Relaxed structures: NbZrO4

One point defect at a time was put into NbZrO4: O vacancy (10-fold site); Zr interstitial. The perfect cell has 24 atoms. Its lattice was held, and the atoms relaxed.

A neutral O vacancy (10-fold site) in NbZrO4 (P-4m2), 24-atom cell, relaxed in PBEsol (VASP):
23
Lattice="0 7.1172 0 -7.1172 0 0 3.5586 3.5586 5.0597" pbc="T T T"
Zr 0 3.561 0.018
Zr 0 7.115 0.018
O -5.355 3.499 1.062
O -1.763 3.499 1.062
O -5.355 7.176 1.062
O -1.763 7.176 1.062
O -3.559 5.338 1.521
O 0 5.338 1.483
O -3.559 1.779 1.614
O 0 1.779 1.736
Nb -1.731 5.338 2.492
Nb 1.731 5.338 2.492
Nb -5.313 8.897 2.553
Nb -1.804 8.897 2.553
O -1.707 3.566 3.512
O 1.707 3.566 3.512
O -1.707 7.11 3.512
O 1.707 7.11 3.512
O -3.559 5.338 4.027
O 0 5.338 3.965
O -3.559 8.897 4.018
Zr 0 7.255 4.969
Zr 0 10.538 4.969

A neutral Zr interstitial in NbZrO4 (P-4m2), 24-atom cell, relaxed in PBEsol (VASP):
{"group": "I4mm", "cell": {"a": 7.117, "c": 10.119}, "sites": [["Nb", "2a", 0, 0, 0.0008], ["Nb", "2a", 0, 0, 0.7428], ["Nb", "4b", 0, 0.5, 0.4918], ["O", "8d", 0, 0.2436, 0.8665], ["O", "8d", 0, 0.2471, 0.6182], ["O", "8d", 0, 0.2574, 0.1058], ["O", "8d", 0, 0.2623, 0.3704], ["Zr", "2a", 0, 0, 0.4741], ["Zr", "8c", 0.2335, 0.2335, 0.2388]]}
